Computed properties of Hf2WGeO8 (Pmm2)

Hf2WGeO8 was built from Hf2ZrTiO8 (Pmm2; itself made from HfO2 by substitution) by replacing Ti by Ge, then replacing Zr by W.

How was it computed?
PBEsol: plane-wave DFT (VASP), gave the structure
PET-OMat-S: machine-learned potential, relaxed for itself

Computing times, on virtual CPUs of a shared server
Method | k-points | One run
PBEsol (VASP) | 9×9×3 | 2.7 min on 2 CPUs
PET-OMat-S | n/a | under 1 s on 1 CPU
One run is the wall time to compute the 12-atom cell from scratch, at fixed geometry with those k-points, plus any analysis of its bands, orbitals and charges, which differs between methods.

A machine-learned potential finds that this structure, once disturbed, distorts and gains at least 78 meV per atom. The density of states is a broadened average over interpolated bands, and can be 20% or more from the value at the Fermi level itself.

What does the calculation predict?
Formation energy (eV/atom): PBEsol gives −2.553
Volume per atom (Å³): PBEsol gives 10.43, PET-OMat-S gives 10.90
Density of states within 0.4 eV of E_F (states/eV per atom): PBEsol gives 0.32

It has no band gap in PBEsol, and the states at the Fermi level are mainly W d.

What is known of its stability?
At 0 K, PET-OMat-S finds it unstable, with imaginary vibration at the zone centre (down to 126i cm⁻¹).

Where are the atoms?
data_Hf2WGeO8
_symmetry_space_group_name_H-M 'Pmm2'
_symmetry_Int_Tables_number 25
_cell_length_a 3.501
_cell_length_b 3.502
_cell_length_c 10.207
_cell_angle_alpha 90
_cell_angle_beta 90
_cell_angle_gamma 90
loop_
_atom_site_label
_atom_site_fract_x
_atom_site_fract_y
_atom_site_fract_z
O1 0.5 0 0.6475
O2 0 0.5 0.599
O3 0 0.5 0.8514
O4 0.5 0 0.9053
O5 0.5 0 0.1603
O6 0 0.5 0.1068
O7 0 0.5 0.3474
O8 0.5 0 0.3928
Ge1 0 0 0.9937
W1 0.5 0.5 0.2427
Hf1 0.5 0.5 0.7532
Hf2 0 0 0.4999